Relaxed structures: Cu2O

Biaxial strain was applied to Cu2O in the (001) plane. Positive strain is tensile. The atoms and the rest of the lattice relaxed, so that the only stress is the imposed one.

Cu2O (Pn-3m), +1.5% biaxial strain in the (001) plane, relaxed in PBE (VASP):
{"group": "P4_2/nnm", "origin": 2, "cell": {"a": 4.373, "c": 4.197}, "sites": [["Cu", "4f", 0, 0, 0], ["O", "2b", 0.25, 0.75, 0.75]]}

Cu2O (Pn-3m), +3% biaxial strain in the (001) plane, relaxed in PBE (VASP):
{"group": "P4_2/nnm", "origin": 2, "cell": {"a": 4.438, "c": 4.086}, "sites": [["Cu", "4f", 0, 0, 0], ["O", "2b", 0.25, 0.75, 0.75]]}

Cu2O (Pn-3m), +4.5% biaxial strain in the (001) plane, relaxed in PBE (VASP):
{"group": "P4_2/nnm", "origin": 2, "cell": {"a": 4.502, "c": 3.977}, "sites": [["Cu", "4f", 0, 0, 0], ["O", "2b", 0.25, 0.75, 0.75]]}

Cu2O (Pn-3m), +4.5% biaxial strain in the (001) plane, other dimensions held, relaxed in PBE (VASP):
{"group": "P4_2/nnm", "origin": 2, "cell": {"a": 4.502, "c": 4.309}, "sites": [["Cu", "4f", 0, 0, 0], ["O", "2b", 0.25, 0.75, 0.75]]}
